CaAs4 (P21/c)

This crystal was built from CaP4 (P21/c) by replacing P by As.

How was it computed?
The geometry is from r2SCAN (VASP, 450 eV cutoff) under symmetry constraints. Values from the hybrid HSE06 (VASP), PBEsol (VASP) and the machine-learned potential PET-OMAD-S+D3(BJ) follow a separate relaxation.

Computing times, on virtual CPUs of a shared Intel Xeon server
Method | k-points | One run
r2SCAN (VASP) | 5×5×4 | not given
r2SCAN (GPAW) | 5×5×4 | 11 min on 8 CPUs
PBEsol (VASP) | 5×5×4 | not given
GLLB-SC (GPAW) | 5×5×4 | 4.2 min on 2 CPUs
HSEsol (VASP) | 3×3×2 | not given
HSE06 (VASP) | 3×3×2 | not given
PET-OMAD-S+D3(BJ) | n/a | under 1 s on 1 CPU
One run is the wall time to compute the 10-atom cell from scratch, at fixed geometry with those k-points, plus any analysis of its bands, orbitals and charges, which differs between methods. Semilocal runs correct the energies, forces and stresses of HSEsol (VASP) and HSE06 (VASP) for a coarse k-mesh, and a single run's time leaves them out.

The HSE06 k-mesh is coarse, which can put its gap about 0.05 eV off.

Where are the atoms?
The crystal is monoclinic (P21/c). Its primitive cell in fractional coordinates:
a, b, c = 5.803, 5.617, 8.456 Å; α, β, γ = 90°, 98.09°, 90°
As 0.2607 0.7101 0.2567
As 0.7393 0.2899 0.7433
As 0.7393 0.2101 0.2433
As 0.2607 0.7899 0.7567
As 0.394 0.1069 0.5984
As 0.606 0.8931 0.4016
As 0.606 0.6069 0.9016
As 0.394 0.3931 0.0984
Ca 0 0.5 0.5
Ca 0 0 0

Ca has 6 As at 2.95 to 3.20 Å.

What is known of its stability?
At 0 K, PBEsol finds no imaginary vibration at the zone centre, though PET-OMAD-S+D3(BJ) finds a vibration that is very soft or unstable.

What does the calculation predict?
Property | r2SCAN | HSE06 | PBEsol | PET-OMAD-S+D3(BJ)
Band gap (eV) | 0.68 | 1.15 | 0.38 | n/a
Formation energy (eV/atom) | −0.526 | −0.504 | −0.364 | −0.341
Volume per atom (Å³) | 27.29 | 27.29 | 26.65 | 25.27
Bulk modulus (GPa) | 42 | n/a | 41 | 43
Harmonic-mean electron mass (m_e) | 0.508 | 0.475 | 0.469 | n/a
Harmonic-mean hole mass (m_e) | 0.67 | 0.69 | 0.61 | n/a
Shear modulus (GPa) | 19 | n/a | 15 | 12

In r2SCAN the gap is indirect; the valence edge is mainly As p.